NiSeO3F (P21/c)

The starting structure is that of FeSeO3F (P21/c), with Fe replaced by Ni.

VASP relaxed the atoms and the lattice in PBE+U, with PBE PAW potentials (O, F, Ni_pv, Se), a 520 eV cutoff, Gaussian smearing of 0.05 eV, U = 6.2 eV on Ni d and 5×4×2 k-points along the computed cell's own vectors. r2SCAN was run once at that geometry, with no U, from the same starting spins. The spins are collinear and spin–orbit coupling is left out, so no moment has an orbital part. An atom's moment is the part within a sphere round it, so the atoms' moments needn't add up to the cell's. In a test, such moments on V to Ni lay typically 0.2 to 0.4 μB from measured ordered moments. In a test, a search of spin orders like the one below ended with antiparallel spins for three in four known antiferromagnets, and with parallel ones for seven in eight ferromagnets.

Computing times, on virtual CPUs of a shared server
Method | k-points | Work | Runs | Total CPU time
PBE+U (VASP) | 5×4×2 | 1 cell of 24 atoms, relaxed | 12 | 11 h
r2SCAN (VASP) | 5×4×2 | 1 cell of 24 atoms, fixed geometry | 1 | 1.9 h
A total includes any relaxation, mostly from another method's geometry, and further runs for band edges, spin states, other properties or references, whose cells and meshes can differ.

The PBE+U formation energy is against the pure elements, each relaxed by the same method but with no U on Ni. It includes the fitted corrections of Wang et al. (2021) that the Materials Project uses: −0.687 eV for each O, −0.462 eV for each F and −2.541 eV for each Ni. In a test on known compounds, such values lay typically 0.05 eV per atom from measured enthalpies, and over 0.18 in one case of ten. It doesn't show whether the crystal is stable against other compounds.

The crystal is monoclinic (P21/c). Its 24-atom cell in JSON:
{"lattice_angstrom": [[4.866, 0.0, -0.1597], [0.0, 5.3282, 0.0], [-3.6726, 0.0, 12.0652]], "species": ["O", "O", "O", "O", "O", "O", "O", "O", "O", "O", "O", "O", "F", "F", "F", "F", "Ni", "Ni", "Ni", "Ni", "Se", "Se", "Se", "Se"], "fractional": [[0.0311, 0.6075, 0.3285], [0.0311, 0.8925, 0.8285], [0.9689, 0.3925, 0.6715], [0.9689, 0.1075, 0.1715], [0.6422, 0.4431, 0.4289], [0.6422, 0.0569, 0.9289], [0.3578, 0.5569, 0.5711], [0.3578, 0.9431, 0.0711], [0.5327, 0.4013, 0.206], [0.5327, 0.0987, 0.706], [0.4673, 0.5987, 0.794], [0.4673, 0.9013, 0.294], [0.766, 0.5795, 0.0353], [0.766, 0.9205, 0.5353], [0.234, 0.4205, 0.9647], [0.234, 0.0795, 0.4647], [0.5953, 0.257, 0.0648], [0.5953, 0.243, 0.5648], [0.4047, 0.743, 0.9352], [0.4047, 0.757, 0.4352], [0.806, 0.3651, 0.3306], [0.806, 0.1349, 0.8306], [0.194, 0.6349, 0.6694], [0.194, 0.8651, 0.1694]]}

Spin moments in μB, in the same order of atoms:
PBE+U: −0.18 −0.18 −0.18 −0.18 −0.11 −0.11 −0.11 −0.11 −0.22 −0.22 −0.22 −0.22 0.00 0.00 0.00 0.00 1.74 1.74 1.74 1.74 −0.11 −0.11 −0.11 −0.11
r2SCAN: −0.14 −0.14 −0.14 −0.14 −0.09 −0.09 −0.09 −0.09 −0.16 −0.16 −0.16 −0.16 0.05 0.05 0.05 0.05 1.48 1.48 1.48 1.48 −0.08 −0.08 −0.08 −0.08

Net spin moment of the 24-atom cell: PBE+U gives 4.00 μB, r2SCAN gives 4.01 μB
Formation energy: PBE+U gives −1.341 eV/atom
Volume: PBE+U gives 12.90 Å³ per atom

In PBE+U the state given has parallel spins, and a gap at the computed k-points. Its spins started with sizes of 1 μB on Ni. The crystal was first relaxed from a start with parallel spins, and two other patterns of signs were then tried at that geometry. The first state is the one given. The nearest other had antiparallel spins that cancel, and lay within 1 meV per atom of Ni of it, above or below. So small a difference leaves the true order open. The relaxation kept the symmetry of the atoms and their starting spins. Any distortions of under 0.02 Å were then averaged out.